BaCuCoAs2 (F222)

The starting structure is that of BaPd2As2 (I4/mmm), with Pd replaced by equal parts of Co and Cu in one ordered arrangement.

How was it computed?
PBE: plane-wave DFT (GPAW), gave the structure
SevenNet-l3i5: machine-learned potential, relaxed for itself
PBEsol: plane-wave DFT (our DFT code), relaxed for itself

Computing times, on virtual CPUs of a shared Intel Xeon (Granite Rapids) server
Method | k-points | One run
PBE (GPAW) | 6×6×6 | 5.6 min on 8 CPUs
PBEsol (our DFT code) | 6×6×6 | not given
SevenNet-l3i5 | n/a | under 1 s on 1 CPU
One run is the wall time to compute the 10-atom cell from scratch, at fixed geometry with those k-points, plus any analysis of its bands, orbitals and charges, which differs between methods.

To within 0.02 Å, the relaxed crystal has the higher symmetry I-4m2. In a test of crystals so near a higher symmetry, about one in twenty had stopped over 1 meV per atom short of its minimum. The density of states is a broadened average over interpolated bands, and can be 20% or more from the value at the Fermi level itself. Bulk BaCuCoAs2 was computed with one antiparallel order, which can lower its symmetry. At its relaxed geometry under PBE, the parallel order ends about 20 meV per magnetic atom higher, and no other order was tried.

What does the calculation predict?
Method | Formation energy (eV/atom) | Volume per atom (Å³) | Bulk modulus (GPa) | Density of states within 0.4 eV of E_F (states/eV per atom)
PBE | −0.501 | 20.89 | n/a | 0.79
SevenNet-l3i5 | −0.532 | 20.61 | 58 | n/a
PBEsol | −0.539 | 19.57 | n/a | 0.79

It has no band gap in PBE, and the states at the Fermi level are mainly Co d. r2SCAN in our DFT code has no result, as its electronic state failed the program's own checks.

What is known of its stability?
At 0 K, SevenNet-l3i5 finds no imaginary vibration in a supercell of 80 atoms.

Where are the atoms?
The crystal is orthorhombic (F222). Its 10-atom cell in POSCAR format:
BaCuCoAs2
1.0
4.1335 -4.1335 0
4.13 4.13 0
-2.0668 2.0668 6.1193
Co Cu As Ba
2 2 4 2
Direct
0.5 0.25 0.5
0 0.75 0.5
0.5 0.75 0.5
0 0.25 0.5
0.6485 0 0.297
0.3515 0 0.703
0.1485 0.5 0.297
0.8515 0.5 0.703
0 0 0
0.5 0.5 0